Relaxed structures: Pt4NiCuAl9

One point defect at a time was put into Pt4NiCuAl9: Al vacancy (site 1 of 9); Al vacancy (site 8 of 9); Pt vacancy (site 1 of 4). The perfect cell has 45 atoms. Its lattice was held, and the atoms relaxed.

Pt4NiCuAl9 (Cm), relaxed in r2SCAN:
{"group": "Cm", "cell": {"a": 7.136, "b": 4.12, "c": 17.132, "beta": 97.98}, "sites": [["Al", "2a", 0.0478, 0, 0.145], ["Al", "2a", 0.0533, 0.5, 0.6585], ["Al", "2a", 0.15, 0.5, 0.9516], ["Al", "2a", 0.1515, 0, 0.4533], ["Al", "2a", 0.2496, 0.5, 0.2502], ["Al", "2a", 0.3479, 0, 0.045], ["Al", "2a", 0.3507, 0.5, 0.5504], ["Al", "2a", 0.4484, 0.5, 0.8449], ["Al", "2a", 0.4496, 0, 0.3481], ["Cu", "2a", 0.4987, 0.5, 0.9978], ["Ni", "2a", 0.2505, 0, 0.7513], ["Pt", "2a", 0.1018, 0.5, 0.8048], ["Pt", "2a", 0.2015, 0, 0.6026], ["Pt", "2a", 0.3005, 0.5, 0.4004], ["Pt", "2a", 0.3982, 0, 0.1961]]}

Pt4NiCuAl9 (Cm), relaxed in PBEsol:
{"group": "Cm", "cell": {"a": 7.127, "b": 4.115, "c": 17.093, "beta": 97.99}, "sites": [["Al", "2a", 0.0478, 0, 0.1448], ["Al", "2a", 0.0536, 0.5, 0.6593], ["Al", "2a", 0.15, 0.5, 0.9517], ["Al", "2a", 0.1515, 0, 0.4533], ["Al", "2a", 0.2496, 0.5, 0.2501], ["Al", "2a", 0.3478, 0, 0.0448], ["Al", "2a", 0.3508, 0.5, 0.5507], ["Al", "2a", 0.4479, 0.5, 0.8433], ["Al", "2a", 0.4496, 0, 0.3481], ["Cu", "2a", 0.4986, 0.5, 0.9974], ["Ni", "2a", 0.2507, 0, 0.7517], ["Pt", "2a", 0.1019, 0.5, 0.8053], ["Pt", "2a", 0.2016, 0, 0.6028], ["Pt", "2a", 0.3005, 0.5, 0.4005], ["Pt", "2a", 0.3982, 0, 0.196]]}

A neutral Al vacancy (site 1 of 9) in Pt4NiCuAl9 (Cm), 45-atom cell, relaxed in r2SCAN:
44
Lattice="6.1798 -3.5679 0 6.1798 3.5679 0 -2.0599 1.1893 16.9663" pbc="T T T"
Al 2.129 -1.229 0.599
Al 6.111 -1.225 0.605
Al 4.116 2.456 0.605
Al 0.008 -0.005 2.344
Al 4.119 0.021 2.341
Al 8.221 -0.009 2.341
Pt 2.064 -1.192 3.202
Pt 6.169 -1.19 3.221
Pt 4.115 2.388 3.221
Al 4.111 -2.374 4.173
Al 2.056 1.184 4.169
Al 6.183 1.196 4.169
Al 2.058 -1.188 5.819
Al 6.177 -1.19 5.828
Al 4.119 2.382 5.828
Pt 4.123 -2.38 6.763
Pt 2.06 1.198 6.755
Pt 6.173 1.185 6.755
Al 0.018 -0.01 7.685
Al 4.105 -0.006 7.69
Al 8.237 0.016 7.69
Al 4.185 -2.416 9.343
Al 6.121 1.151 9.338
Al 2.064 1.26 9.338
Pt 0.08 -0.046 10.252
Pt 4.05 -0.045 10.253
Pt 8.244 0.083 10.253
Al 6.185 -1.192 11.16
Al 4.125 2.376 11.16
Al 2.061 -1.19 11.741
Ni 4.041 -0.051 12.806
Ni 0.08 -0.046 12.806
Ni 8.245 0.094 12.806
Pt 6.187 -1.188 13.634
Pt 4.123 2.372 13.634
Al 3.823 -2.207 14.132
Al 2.064 0.836 14.125
Al 6.488 1.363 14.125
Pt 2.055 -1.186 15.816
Al 6.173 -1.191 16.075
Al 4.118 2.385 16.075
Cu 4.137 -2.389 16.789
Cu 2.059 1.219 16.783
Cu 6.154 1.175 16.783

A neutral Al vacancy (site 1 of 9) in Pt4NiCuAl9 (Cm), 45-atom cell, relaxed in PBEsol:
44
Lattice="6.1721 -3.5634 0 6.1721 3.5634 0 -2.0574 1.1878 16.9274" pbc="T T T"
Al 2.145 -1.238 0.584
Al 6.084 -1.235 0.589
Al 10.283 -1.088 0.589
Al 0.014 -0.008 2.327
Al 4.113 0.028 2.325
Al 8.205 -0.013 2.325
Pt 2.065 -1.192 3.191
Pt 6.158 -1.191 3.208
Pt 4.11 2.39 3.208
Al 4.106 -2.371 4.161
Al 2.053 1.183 4.154
Al 6.174 1.194 4.154
Al 2.055 -1.187 5.806
Al 6.169 -1.188 5.813
Al 4.114 2.378 5.813
Pt 4.118 -2.378 6.747
Pt 2.057 1.197 6.737
Pt 6.164 1.184 6.737
Al 0.018 -0.01 7.67
Al 4.1 -0.005 7.674
Al 8.226 0.016 7.674
Al 4.175 -2.411 9.328
Al 6.117 1.152 9.321
Al 2.061 1.253 9.321
Pt 0.079 -0.045 10.234
Pt 4.046 -0.044 10.234
Pt 8.233 0.081 10.234
Al 6.177 -1.19 11.152
Al 4.119 2.373 11.152
Al 2.061 -1.19 11.706
Ni 0.066 -0.038 12.78
Ni 4.053 -0.041 12.779
Ni 8.234 0.073 12.779
Pt 6.179 -1.189 13.617
Pt 4.119 2.37 13.617
Al 3.807 -2.198 14.094
Al 2.063 0.824 14.089
Al 6.49 1.365 14.089
Pt 2.052 -1.185 15.806
Al 6.166 -1.189 16.048
Al 4.112 2.382 16.048
Cu -2.028 1.171 16.741
Cu 2.056 1.23 16.736
Cu 6.135 1.168 16.736

A neutral Al vacancy (site 8 of 9) in Pt4NiCuAl9 (Cm), 45-atom cell, relaxed in r2SCAN:
44
Lattice="6.1798 -3.5679 0 6.1798 3.5679 0 -2.0599 1.1893 16.9663" pbc="T T T"
Cu 6.177 -3.567 0.004
Al 2.055 -1.186 0.78
Al 6.179 -1.192 0.78
Al 4.122 2.381 0.78
Al 4.119 0 2.439
Al 8.239 0 2.439
Pt 2.055 -1.186 3.339
Pt 6.179 -1.194 3.336
Pt 4.123 2.382 3.336
Al 4.098 -2.366 4.198
Al 2.081 1.204 4.198
Al 6.178 1.164 4.198
Al 2.044 -1.18 5.9
Al 6.18 -1.209 5.898
Al 4.137 2.388 5.898
Pt 4.109 -2.372 6.778
Pt 2.072 1.195 6.778
Pt 6.181 1.176 6.778
Al 0 0 7.678
Al 4.121 -0.001 7.686
Al 8.241 0 7.686
Al 4.123 -2.381 9.341
Al 2.059 1.187 9.338
Al 6.182 1.192 9.338
Pt 0.003 -0.002 10.215
Pt 4.122 0 10.214
Pt 8.241 -0.002 10.214
Al 2.062 -1.19 11.183
Al 6.182 -1.192 11.184
Al 4.124 2.378 11.184
Ni 0.012 -0.007 12.742
Ni 4.119 0.011 12.747
Ni 8.23 -0.005 12.747
Pt 2.066 -1.193 13.675
Pt 6.173 -1.194 13.674
Pt 4.121 2.386 13.674
Al 4.12 -2.379 14.327
Al 2.061 1.19 14.347
Al 6.179 1.188 14.347
Al 2.061 -1.19 16.18
Al 6.173 -1.19 16.178
Al 4.117 2.385 16.178
Cu 2.058 1.19 16.927
Cu 6.178 1.191 16.927

A neutral Al vacancy (site 8 of 9) in Pt4NiCuAl9 (Cm), 45-atom cell, relaxed in PBEsol:
44
Lattice="6.1721 -3.5634 0 6.1721 3.5634 0 -2.0574 1.1878 16.9274" pbc="T T T"
Cu 6.17 -3.562 0.005
Al 2.046 -1.181 0.778
Al 6.171 -1.197 0.778
Al 4.122 2.381 0.778
Al 4.114 0.001 2.433
Al 8.229 0 2.433
Pt 2.049 -1.183 3.326
Pt 6.171 -1.195 3.324
Pt 4.121 2.38 3.324
Al 4.097 -2.366 4.181
Al 2.073 1.2 4.182
Al 6.17 1.168 4.182
Al 2.044 -1.18 5.882
Al 6.172 -1.204 5.881
Al 4.129 2.384 5.881
Pt 4.105 -2.37 6.76
Pt 2.068 1.193 6.761
Pt 6.173 1.176 6.761
Al 0 0 7.661
Al 4.116 -0.001 7.668
Al 8.231 0 7.668
Al 4.118 -2.378 9.322
Al 2.056 1.185 9.321
Al 6.174 1.19 9.321
Pt 0.002 -0.001 10.195
Pt 4.117 -0.001 10.194
Pt 8.231 -0.002 10.194
Al 2.059 -1.189 11.173
Al 6.175 -1.191 11.173
Al 4.118 2.375 11.173
Ni 0.011 -0.007 12.72
Ni 4.114 0.01 12.725
Ni 8.22 -0.004 12.725
Pt 2.063 -1.191 13.653
Pt 6.166 -1.193 13.651
Pt 4.116 2.383 13.651
Al 4.115 -2.376 14.276
Al 2.059 1.189 14.291
Al 6.172 1.186 14.291
Al 2.058 -1.188 16.147
Al 6.166 -1.188 16.144
Al 4.112 2.381 16.144
Cu 2.055 1.189 16.883
Cu 6.17 1.189 16.883

A neutral Pt vacancy (site 1 of 4) in Pt4NiCuAl9 (Cm), 45-atom cell, relaxed in r2SCAN:
44
Lattice="6.1798 -3.5679 0 6.1798 3.5679 0 -2.0599 1.1893 16.9663" pbc="T T T"
Al 2.04 -1.178 0.714
Al 6.196 -1.178 0.72
Al 4.118 2.359 0.72
Al -0.009 0.005 2.409
Al 4.118 -0.005 2.403
Al 8.243 0.004 2.403
Pt 2.056 -1.187 3.291
Pt 6.181 -1.185 3.308
Pt 4.117 2.375 3.308
Al 4.114 -2.375 4.25
Al 2.059 1.182 4.254
Al 6.185 1.194 4.254
Al 2.064 -1.192 5.896
Al 6.18 -1.192 5.911
Al 4.122 2.379 5.911
Pt 4.126 -2.382 6.829
Pt 2.063 1.191 6.826
Pt 6.18 1.186 6.826
Al 0.019 -0.011 7.738
Al 4.11 -0.009 7.737
Al 8.243 0.013 7.737
Al 4.193 -2.421 9.397
Al 6.116 1.146 9.396
Al 2.065 1.266 9.396
Pt 0.088 -0.051 10.295
Pt 4.043 -0.05 10.291
Pt 8.244 0.091 10.291
Al 6.184 -1.192 11.188
Al 4.124 2.376 11.188
Al 2.058 -1.188 11.808
Ni 0.108 -0.063 12.857
Ni 4.004 -0.063 12.851
Ni 8.236 0.132 12.851
Pt 6.176 -1.187 13.654
Pt 4.116 2.381 13.654
Al 3.947 -2.279 14.093
Al 2.058 0.996 14.099
Al 6.346 1.288 14.099
Al 2.055 -1.187 15.999
Al 6.176 -1.19 16.104
Al 4.119 2.382 16.104
Cu 4.085 -2.359 16.824
Cu 2.058 1.157 16.821
Cu 6.207 1.207 16.821

A neutral Pt vacancy (site 1 of 4) in Pt4NiCuAl9 (Cm), 45-atom cell, relaxed in PBEsol:
44
Lattice="6.1721 -3.5634 0 6.1721 3.5634 0 -2.0574 1.1878 16.9274" pbc="T T T"
Al 2.041 -1.179 0.71
Al 6.185 -1.179 0.715
Al 4.113 2.36 0.715
Al -0.008 0.005 2.398
Al 4.113 -0.004 2.394
Al 8.232 0.003 2.394
Pt 2.054 -1.186 3.284
Pt 6.173 -1.184 3.3
Pt 4.112 2.373 3.3
Al 4.11 -2.373 4.239
Al 2.056 1.181 4.242
Al 6.177 1.192 4.242
Al 2.062 -1.191 5.886
Al 6.173 -1.19 5.899
Al 4.117 2.377 5.899
Pt 4.122 -2.38 6.815
Pt 2.061 1.19 6.81
Pt 6.172 1.183 6.81
Al 0.02 -0.011 7.724
Al 4.105 -0.009 7.723
Al 8.232 0.013 7.723
Al 4.183 -2.415 9.382
Al 6.112 1.148 9.381
Al 2.062 1.259 9.381
Pt 0.086 -0.05 10.277
Pt 4.039 -0.049 10.274
Pt 8.234 0.09 10.274
Al 6.176 -1.191 11.18
Al 4.119 2.373 11.18
Al 2.054 -1.186 11.773
Ni 0.088 -0.051 12.827
Ni 4.017 -0.052 12.823
Ni 8.225 0.111 12.823
Pt 6.168 -1.184 13.638
Pt 4.109 2.377 13.638
Al 3.933 -2.271 14.04
Al 2.053 0.982 14.044
Al 6.348 1.294 14.044
Al 2.053 -1.185 15.937
Al 6.169 -1.188 16.076
Al 4.114 2.378 16.076
Cu 4.078 -2.355 16.78
Cu 2.056 1.153 16.777
Cu 6.202 1.206 16.777
